Relaxed structures: RhAu8

Films of RhAu8 with (001) faces were cut to different thicknesses. Each has the bulk's composition, and bare surfaces. The in-plane lattice was held at the bulk's, and all atoms relaxed.

The (001) surface of RhAu8 (I4/mmm), 4.1 Å film, relaxed in r2SCAN:
18
Lattice="8.6232 0 0 0 8.6232 0 0 0 15.0317" pbc="T T F"
Au 1.465 1.465 6.393
Au 7.158 1.465 6.393
Au 1.465 7.158 6.393
Au 7.158 7.158 6.393
Au 4.312 1.511 6.531
Au 1.511 4.312 6.531
Au 7.112 4.312 6.531
Au 4.312 7.112 6.531
Rh 4.312 4.312 6.848
Rh 0 0 8.184
Au 2.801 0 8.501
Au 5.823 0 8.501
Au 0 2.801 8.501
Au 0 5.823 8.501
Au 2.847 2.847 8.639
Au 5.777 2.847 8.639
Au 2.847 5.777 8.639
Au 5.777 5.777 8.639

The (001) surface of RhAu8 (I4/mmm), 4.1 Å film, relaxed in PBEsol:
18
Lattice="8.5737 0 0 0 8.5737 0 0 0 15.0317" pbc="T T F"
Au 1.453 1.453 6.429
Au 7.121 1.453 6.429
Au 1.453 7.121 6.429
Au 7.121 7.121 6.429
Au 4.287 1.488 6.544
Au 1.488 4.287 6.544
Au 7.086 4.287 6.544
Au 4.287 7.086 6.544
Rh 4.287 4.287 6.819
Rh 0 0 8.212
Au 2.799 0 8.487
Au 5.775 0 8.487
Au 0 2.799 8.487
Au 0 5.775 8.487
Au 2.834 2.834 8.603
Au 5.74 2.834 8.603
Au 2.834 5.74 8.603
Au 5.74 5.74 8.603

The (001) surface of RhAu8 (I4/mmm), 6.1 Å film, relaxed in r2SCAN:
27
Lattice="8.6232 0 0 0 8.6232 0 0 0 17.0634" pbc="T T F"
Au 4.312 1.489 6.435
Au 1.489 4.312 6.435
Au 7.134 4.312 6.435
Au 4.312 7.134 6.435
Au 1.421 1.421 6.527
Au 7.202 1.421 6.527
Au 1.421 7.202 6.527
Au 7.202 7.202 6.527
Rh 4.312 4.312 6.551
Rh 0 0 8.532
Au 2.896 0 8.532
Au 5.727 0 8.532
Au 0 2.896 8.532
Au 2.899 2.899 8.532
Au 5.724 2.899 8.532
Au 0 5.727 8.532
Au 2.899 5.724 8.532
Au 5.724 5.724 8.532
Au 1.421 1.421 10.536
Au 7.202 1.421 10.536
Rh 4.312 4.312 10.512
Au 1.421 7.202 10.536
Au 7.202 7.202 10.536
Au 4.312 1.489 10.629
Au 1.489 4.312 10.629
Au 7.134 4.312 10.629
Au 4.312 7.134 10.629

The (001) surface of RhAu8 (I4/mmm), 6.1 Å film, relaxed in PBEsol:
27
Lattice="8.5737 0 0 0 8.5737 0 0 0 17.0634" pbc="T T F"
Au 4.287 1.47 6.475
Au 1.47 4.287 6.475
Au 7.104 4.287 6.475
Au 4.287 7.104 6.475
Au 1.414 1.414 6.552
Au 7.16 1.414 6.552
Rh 4.287 4.287 6.599
Au 1.414 7.16 6.552
Au 7.16 7.16 6.552
Rh 0 0 8.532
Au 2.876 0 8.532
Au 5.698 0 8.532
Au 0 2.876 8.532
Au 2.876 2.876 8.532
Au 5.698 2.876 8.532
Au 0 5.698 8.532
Au 2.876 5.698 8.532
Au 5.698 5.698 8.532
Au 1.414 1.414 10.511
Au 7.16 1.414 10.511
Rh 4.287 4.287 10.465
Au 1.414 7.16 10.511
Au 7.16 7.16 10.511
Au 4.287 1.47 10.589
Au 1.47 4.287 10.589
Au 7.104 4.287 10.589
Au 4.287 7.104 10.589

The (001) surface of RhAu8 (I4/mmm), 8.1 Å film, relaxed in r2SCAN:
36
Lattice="8.6232 0 0 0 8.6232 0 0 0 19.0951" pbc="T T F"
Au 4.312 1.502 6.437
Au 1.502 4.312 6.437
Au 7.121 4.312 6.437
Au 4.312 7.121 6.437
Au 1.436 1.436 6.492
Au 7.187 1.436 6.492
Au 1.436 7.187 6.492
Au 7.187 7.187 6.492
Rh 4.312 4.312 6.584
Rh 0 0 8.436
Au 2.878 0 8.491
Au 5.745 0 8.491
Au 0 2.878 8.491
Au 0 5.745 8.491
Au 2.901 2.901 8.556
Au 5.722 2.901 8.556
Au 2.901 5.722 8.556
Au 5.722 5.722 8.556
Au 1.41 1.41 10.539
Au 7.213 1.41 10.539
Au 1.41 7.213 10.539
Au 7.213 7.213 10.539
Au 4.312 1.433 10.604
Au 1.433 4.312 10.604
Au 7.19 4.312 10.604
Au 4.312 7.19 10.604
Rh 4.312 4.312 10.659
Rh 0 0 12.511
Au 2.876 2.876 12.603
Au 5.748 2.876 12.603
Au 2.876 5.748 12.603
Au 5.748 5.748 12.603
Au 2.809 0 12.658
Au 5.814 0 12.658
Au 0 2.809 12.658
Au 0 5.814 12.658

The (001) surface of RhAu8 (I4/mmm), 8.1 Å film, relaxed in PBEsol:
36
Lattice="8.5737 0 0 0 8.5737 0 0 0 19.0951" pbc="T T F"
Au 1.427 1.427 6.537
Au 7.146 1.427 6.537
Au 4.287 1.483 6.495
Au 1.483 4.287 6.495
Au 7.091 4.287 6.495
Au 1.427 7.146 6.537
Au 4.287 7.091 6.495
Au 7.146 7.146 6.537
Rh 4.287 4.287 6.634
Rh 0 0 8.463
Au 2.859 0 8.511
Au 5.714 0 8.511
Au 0 2.859 8.511
Au 0 5.714 8.511
Au 2.881 2.881 8.565
Au 5.693 2.881 8.565
Au 2.881 5.693 8.565
Au 5.693 5.693 8.565
Au 1.406 1.406 10.53
Au 7.168 1.406 10.53
Au 1.406 7.168 10.53
Au 7.168 7.168 10.53
Au 4.287 1.428 10.584
Au 1.428 4.287 10.584
Rh 4.287 4.287 10.632
Au 7.146 4.287 10.584
Au 4.287 7.146 10.584
Rh 0 0 12.461
Au 2.804 0 12.6
Au 5.77 0 12.6
Au 0 2.804 12.6
Au 2.86 2.86 12.559
Au 5.714 2.86 12.559
Au 2.86 5.714 12.559
Au 5.714 5.714 12.559
Au 0 5.77 12.6
